Relaxed structures: HfSe2

In HfSe2, a fraction x of the Hf atoms was replaced by Ti. Every composition used one cell of 12 atoms with 4 of these sites, and the atoms and the lattice relaxed.

Hf3TiSe8 (P-3m1), relaxed in optPBE-vdW (VASP):
{"group": "P-3m1", "cell": {"a": 7.474, "c": 6.323}, "sites": [["Hf", "3e", 0, 0.5, 0], ["Se", "2d", "1/3", "2/3", 0.7466], ["Se", "6i", 0.1622, 0.3245, 0.2466], ["Ti", "1a", 0, 0, 0]]}

Hf3TiSe8 (P-3m1), relaxed in LDA (SIESTA):
{"group": "P-3m1", "cell": {"a": 7.231, "c": 5.859}, "sites": [["Hf", "3e", 0, 0.5, 0], ["Se", "2d", "1/3", "2/3", 0.2722], ["Se", "6i", 0.1623, 0.3247, 0.7349], ["Ti", "1a", 0, 0, 0]]}

HfTiSe4 (P2/m), relaxed in optPBE-vdW (VASP):
{"group": "P2/m", "cell": {"a": 6.293, "b": 3.683, "c": 6.38, "beta": 90.05}, "sites": [["Hf", "1f", 0, 0.5, 0.5], ["Se", "2m", 0.252, 0, 0.3246], ["Se", "2n", 0.2449, 0.5, 0.8425], ["Ti", "1a", 0, 0, 0]]}

HfTiSe4 (P2/m), relaxed in LDA (SIESTA):
{"group": "P2/m", "cell": {"a": 5.837, "b": 3.565, "c": 6.172, "beta": 90.05}, "sites": [["Hf", "1f", 0, 0.5, 0.5], ["Se", "2m", 0.2707, 0, 0.3249], ["Se", "2n", 0.2634, 0.5, 0.8424], ["Ti", "1a", 0, 0, 0]]}

HfTi3Se8 (P-3m1), relaxed in optPBE-vdW (VASP):
{"group": "P-3m1", "cell": {"a": 7.25, "c": 6.273}, "sites": [["Hf", "1a", 0, 0, 0], ["Se", "2d", "1/3", "2/3", 0.2428], ["Se", "6i", 0.1713, 0.3425, 0.7498], ["Ti", "3e", 0, 0.5, 0]]}

HfTi3Se8 (P-3m1), relaxed in LDA (SIESTA):
{"group": "P-3m1", "cell": {"a": 7.028, "c": 5.812}, "sites": [["Hf", "1a", 0, 0, 0], ["Se", "2d", "1/3", "2/3", 0.2611], ["Se", "6i", 0.1711, 0.3421, 0.7311], ["Ti", "3e", 0, 0.5, 0]]}

TiSe2 (P-3m1), relaxed in optPBE-vdW (VASP):
{"group": "P-3m1", "cell": {"a": 3.569, "c": 6.227}, "sites": [["Se", "2d", "1/3", "2/3", 0.2485], ["Ti", "1a", 0, 0, 0]]}

TiSe2 (P-3m1), relaxed in LDA (SIESTA):
{"group": "P-3m1", "cell": {"a": 3.464, "c": 5.785}, "sites": [["Se", "2d", "1/3", "2/3", 0.7335], ["Ti", "1a", 0, 0, 0]]}
